Relaxed structures: VIr3

A uniaxial stress strained VIr3 along [001]. Positive strain is tensile. The atoms and the rest of the lattice relaxed, so that the only stress is the imposed one.

VIr3 (Pm-3m), -1.5% uniaxial strain along [001], relaxed in r2SCAN (our DFT code):
{"group": "P4/mmm", "cell": {"a": 3.827, "c": 3.752}, "sites": [["Ir", "1c", 0.5, 0.5, 0], ["Ir", "2e", 0, 0.5, 0.5], ["V", "1a", 0, 0, 0]]}

VIr3 (Pm-3m), -1.5% uniaxial strain along [001], relaxed in PBEsol (our DFT code):
{"group": "P4/mmm", "cell": {"a": 3.811, "c": 3.737}, "sites": [["Ir", "1c", 0.5, 0.5, 0], ["Ir", "2e", 0, 0.5, 0.5], ["V", "1a", 0, 0, 0]]}

VIr3 (Pm-3m), -1.5% uniaxial strain along [001], relaxed in HSE06 (our DFT code):
{"group": "P4/mmm", "cell": {"a": 3.807, "c": 3.734}, "sites": [["Ir", "1c", 0.5, 0.5, 0], ["Ir", "2e", 0, 0.5, 0.5], ["V", "1a", 0, 0, 0]]}

VIr3 (Pm-3m), -1.5% uniaxial strain along [001], relaxed in optB88-vdW (CP2K):
{"group": "P4/mmm", "cell": {"a": 3.852, "c": 3.777}, "sites": [["Ir", "1c", 0.5, 0.5, 0], ["Ir", "2e", 0, 0.5, 0.5], ["V", "1a", 0, 0, 0]]}

VIr3 (Pm-3m), +1.5% uniaxial strain along [001], relaxed in r2SCAN (our DFT code):
{"group": "P4/mmm", "cell": {"a": 3.793, "c": 3.867}, "sites": [["Ir", "1c", 0.5, 0.5, 0], ["Ir", "2e", 0, 0.5, 0.5], ["V", "1a", 0, 0, 0]]}

VIr3 (Pm-3m), +1.5% uniaxial strain along [001], relaxed in PBEsol (our DFT code):
{"group": "P4/mmm", "cell": {"a": 3.778, "c": 3.851}, "sites": [["Ir", "1c", 0.5, 0.5, 0], ["Ir", "2e", 0, 0.5, 0.5], ["V", "1a", 0, 0, 0]]}

VIr3 (Pm-3m), +1.5% uniaxial strain along [001], relaxed in HSE06 (our DFT code):
{"group": "P4/mmm", "cell": {"a": 3.775, "c": 3.848}, "sites": [["Ir", "1c", 0.5, 0.5, 0], ["Ir", "2e", 0, 0.5, 0.5], ["V", "1a", 0, 0, 0]]}

VIr3 (Pm-3m), +1.5% uniaxial strain along [001], relaxed in optB88-vdW (CP2K):
{"group": "P4/mmm", "cell": {"a": 3.819, "c": 3.892}, "sites": [["Ir", "1c", 0.5, 0.5, 0], ["Ir", "2e", 0, 0.5, 0.5], ["V", "1a", 0, 0, 0]]}

VIr3 (Pm-3m), +3% uniaxial strain along [001], relaxed in r2SCAN (our DFT code):
{"group": "P4/mmm", "cell": {"a": 3.778, "c": 3.924}, "sites": [["Ir", "1c", 0.5, 0.5, 0], ["Ir", "2e", 0, 0.5, 0.5], ["V", "1a", 0, 0, 0]]}

VIr3 (Pm-3m), +3% uniaxial strain along [001], relaxed in PBEsol (our DFT code):
{"group": "P4/mmm", "cell": {"a": 3.763, "c": 3.908}, "sites": [["Ir", "1c", 0.5, 0.5, 0], ["Ir", "2e", 0, 0.5, 0.5], ["V", "1a", 0, 0, 0]]}

VIr3 (Pm-3m), +3% uniaxial strain along [001], relaxed in WC (Quantum ESPRESSO):
{"group": "P4/mmm", "cell": {"a": 3.773, "c": 3.918}, "sites": [["Ir", "1c", 0.5, 0.5, 0], ["Ir", "2e", 0, 0.5, 0.5], ["V", "1a", 0, 0, 0]]}

VIr3 (Pm-3m), +3% uniaxial strain along [001], relaxed in HSE06 (our DFT code):
{"group": "P4/mmm", "cell": {"a": 3.76, "c": 3.905}, "sites": [["Ir", "1c", 0.5, 0.5, 0], ["Ir", "2e", 0, 0.5, 0.5], ["V", "1a", 0, 0, 0]]}

VIr3 (Pm-3m), +3% uniaxial strain along [001], relaxed in optB88-vdW (CP2K):
{"group": "P4/mmm", "cell": {"a": 3.804, "c": 3.95}, "sites": [["Ir", "1c", 0.5, 0.5, 0], ["Ir", "2e", 0, 0.5, 0.5], ["V", "1a", 0, 0, 0]]}

VIr3 (Pm-3m), +3% uniaxial strain along [001], other dimensions held, relaxed in r2SCAN (our DFT code):
{"group": "P4/mmm", "cell": {"a": 3.809, "c": 3.924}, "sites": [["Ir", "1c", 0.5, 0.5, 0], ["Ir", "2e", 0, 0.5, 0.5], ["V", "1a", 0, 0, 0]]}

VIr3 (Pm-3m), +3% uniaxial strain along [001], other dimensions held, relaxed in PBEsol (our DFT code):
{"group": "P4/mmm", "cell": {"a": 3.794, "c": 3.908}, "sites": [["Ir", "1c", 0.5, 0.5, 0], ["Ir", "2e", 0, 0.5, 0.5], ["V", "1a", 0, 0, 0]]}

VIr3 (Pm-3m), +3% uniaxial strain along [001], other dimensions held, relaxed in HSE06 (our DFT code):
{"group": "P4/mmm", "cell": {"a": 3.791, "c": 3.905}, "sites": [["Ir", "1c", 0.5, 0.5, 0], ["Ir", "2e", 0, 0.5, 0.5], ["V", "1a", 0, 0, 0]]}

VIr3 (Pm-3m), +3% uniaxial strain along [001], other dimensions held, relaxed in optB88-vdW (CP2K):
{"group": "P4/mmm", "cell": {"a": 3.835, "c": 3.95}, "sites": [["Ir", "1c", 0.5, 0.5, 0], ["Ir", "2e", 0, 0.5, 0.5], ["V", "1a", 0, 0, 0]]}
